Relaxed structures: TiMn2Ge

In TiMn2Ge, one Ti atom in 8 was replaced by Mg or Ta. All runs used one cell of 32 atoms, in which the atoms and the lattice relaxed.

TiMn2Ge (Fm-3m), spin-polarized, relaxed in r2SCAN (doubtful):
{"group": "Fm-3m", "cell": {"a": 6.07}, "sites": [["Ge", "4b", 0, 0, 0.5], ["Mn", "8c", 0.25, 0.25, 0.25], ["Ti", "4a", 0, 0, 0]]}

Mg substituting for Ti in TiMn2Ge (Fm-3m), 1 in 8, spin-polarized, relaxed in r2SCAN (doubtful):
{"group": "Fm-3m", "cell": {"a": 12.209}, "sites": [["Ge", "8c", 0.25, 0.25, 0.25], ["Ge", "24e", 0, 0, 0.2519], ["Mg", "4a", 0, 0, 0], ["Mn", "32f", 0.1253, 0.1253, 0.3747], ["Mn", "32f", 0.1269, 0.1269, 0.1269], ["Ti", "4b", 0, 0, 0.5], ["Ti", "24d", 0, 0.25, 0.25]]}

Mg substituting for Ti in TiMn2Ge (Fm-3m), 1 in 8, spin-polarized, relaxed in PBEsol:
{"group": "Fm-3m", "cell": {"a": 11.62}, "sites": [["Ge", "8c", 0.25, 0.25, 0.25], ["Ge", "24e", 0, 0, 0.2521], ["Mg", "4a", 0, 0, 0], ["Mn", "32f", 0.1254, 0.1254, 0.3746], ["Mn", "32f", 0.1259, 0.1259, 0.1259], ["Ti", "4b", 0, 0, 0.5], ["Ti", "24d", 0, 0.25, 0.25]]}

Ta substituting for Ti in TiMn2Ge (Fm-3m), 1 in 8, spin-polarized, relaxed in r2SCAN (doubtful):
{"group": "Fm-3m", "cell": {"a": 12.164}, "sites": [["Ge", "8c", 0.25, 0.25, 0.25], ["Ge", "24e", 0, 0, 0.2507], ["Mn", "32f", 0.1249, 0.1249, 0.3751], ["Mn", "32f", 0.1252, 0.1252, 0.1252], ["Ta", "4a", 0, 0, 0], ["Ti", "4b", 0, 0, 0.5], ["Ti", "24d", 0, 0.25, 0.25]]}

Ta substituting for Ti in TiMn2Ge (Fm-3m), 1 in 8, spin-polarized, relaxed in PBEsol:
{"group": "Fm-3m", "cell": {"a": 11.615}, "sites": [["Ge", "8c", 0.25, 0.25, 0.25], ["Ge", "24e", 0, 0, 0.2515], ["Mn", "32f", 0.1251, 0.1251, 0.3749], ["Mn", "32f", 0.1257, 0.1257, 0.1257], ["Ta", "4a", 0, 0, 0], ["Ti", "4b", 0, 0, 0.5], ["Ti", "24d", 0, 0.25, 0.25]]}
